Relaxed structures: BiCuSeO

One point defect at a time was put into BiCuSeO: Cu vacancy; Bi-on-Cu antisite; Bi vacancy. The perfect cell has 32 atoms. Its lattice was held, and the atoms relaxed.

BiCuSeO (P4/nmm), relaxed in r2SCAN (VASP):
{"group": "P4/nmm", "origin": 2, "cell": {"a": 3.922, "c": 9.028}, "sites": [["Bi", "2c", 0.25, 0.25, 0.1394], ["Cu", "2b", 0.25, 0.75, 0.5], ["O", "2a", 0.25, 0.75, 0], ["Se", "2c", 0.25, 0.25, 0.6726]]}

BiCuSeO (P4/nmm), relaxed in PBE (Quantum ESPRESSO):
{"group": "P4/nmm", "origin": 2, "cell": {"a": 3.948, "c": 9.082}, "sites": [["Bi", "2c", 0.25, 0.25, 0.1401], ["Cu", "2b", 0.25, 0.75, 0.5], ["O", "2a", 0.25, 0.75, 0], ["Se", "2c", 0.25, 0.25, 0.6734]]}

A neutral Cu vacancy in BiCuSeO (P4/nmm), 32-atom cell, relaxed in r2SCAN (VASP):
{"group": "I-4m2", "cell": {"a": 7.843, "c": 18.056}, "sites": [["Bi", "8i", 0, 0.2452, 0.182], ["Bi", "8i", 0, 0.2564, 0.6783], ["Cu", "2b", 0, 0, 0.5], ["Cu", "4f", 0, 0.5, 0.5001], ["Cu", "8g", 0.2462, 0.2462, 0], ["O", "2c", 0, 0.5, 0.25], ["O", "2d", 0, 0.5, 0.75], ["O", "4e", 0, 0, 0.2513], ["O", "8h", 0.2488, 0.2512, 0.75], ["Se", "8i", 0, 0.2502, 0.9143], ["Se", "8i", 0, 0.2502, 0.4162]]}

A neutral Bi-on-Cu antisite in BiCuSeO (P4/nmm), 32-atom cell, relaxed in r2SCAN (VASP):
{"group": "I-4m2", "cell": {"a": 7.843, "c": 18.056}, "sites": [["Bi", "2a", 0, 0, 0], ["Bi", "8i", 0, 0.2486, 0.6821], ["Bi", "8i", 0, 0.2513, 0.1813], ["Cu", "2b", 0, 0, 0.5], ["Cu", "4f", 0, 0.5, 0.0031], ["Cu", "8g", 0.2388, 0.2388, 0.5], ["O", "2c", 0, 0.5, 0.25], ["O", "2d", 0, 0.5, 0.75], ["O", "4e", 0, 0, 0.2438], ["O", "8h", 0.2458, 0.2542, 0.25], ["Se", "8i", 0, 0.2499, 0.4134], ["Se", "8i", 0, 0.2837, 0.9041]]}

A neutral Bi-on-Cu antisite in BiCuSeO (P4/nmm), 32-atom cell, relaxed in PBE (Quantum ESPRESSO):
{"group": "I-4m2", "cell": {"a": 7.896, "c": 18.165}, "sites": [["Bi", "2a", 0, 0, 0], ["Bi", "8i", 0, 0.2476, 0.6823], ["Bi", "8i", 0, 0.2517, 0.1806], ["Cu", "2b", 0, 0, 0.5], ["Cu", "4f", 0, 0.5, 0.0056], ["Cu", "8g", 0.2377, 0.2377, 0.5], ["O", "2c", 0, 0.5, 0.25], ["O", "2d", 0, 0.5, 0.75], ["O", "4e", 0, 0, 0.2432], ["O", "8h", 0.2458, 0.2542, 0.25], ["Se", "8i", 0, 0.248, 0.4121], ["Se", "8i", 0, 0.2851, 0.9057]]}

A neutral Bi vacancy in BiCuSeO (P4/nmm), 32-atom cell, relaxed in r2SCAN (VASP):
{"group": "I4mm", "cell": {"a": 7.843, "c": 18.056}, "sites": [["Bi", "2a", 0, 0, 0.1791], ["Bi", "4b", 0, 0.5, 0.1833], ["Bi", "8c", 0.2442, 0.2442, 0.8129], ["Cu", "8d", 0, 0.2485, 0.5012], ["Cu", "8d", 0, 0.2488, 0.002], ["O", "8d", 0, 0.2434, 0.2462], ["O", "8d", 0, 0.2722, 0.7548], ["Se", "2a", 0, 0, 0.419], ["Se", "2a", 0, 0, 0.9162], ["Se", "4b", 0, 0.5, 0.421], ["Se", "8c", 0.2487, 0.2487, 0.5822]]}

A neutral Bi vacancy in BiCuSeO (P4/nmm), 32-atom cell, relaxed in PBE (Quantum ESPRESSO):
{"group": "I4mm", "cell": {"a": 7.896, "c": 18.165}, "sites": [["Bi", "2a", 0, 0, 0.1787], ["Bi", "4b", 0, 0.5, 0.1832], ["Bi", "8c", 0.2439, 0.2439, 0.8132], ["Cu", "8d", 0, 0.2487, 0.5011], ["Cu", "8d", 0, 0.2488, 0.0022], ["O", "8d", 0, 0.2435, 0.2463], ["O", "8d", 0, 0.2707, 0.7544], ["Se", "2a", 0, 0, 0.4186], ["Se", "2a", 0, 0, 0.9157], ["Se", "4b", 0, 0.5, 0.4205], ["Se", "8c", 0.2486, 0.2486, 0.5826]]}
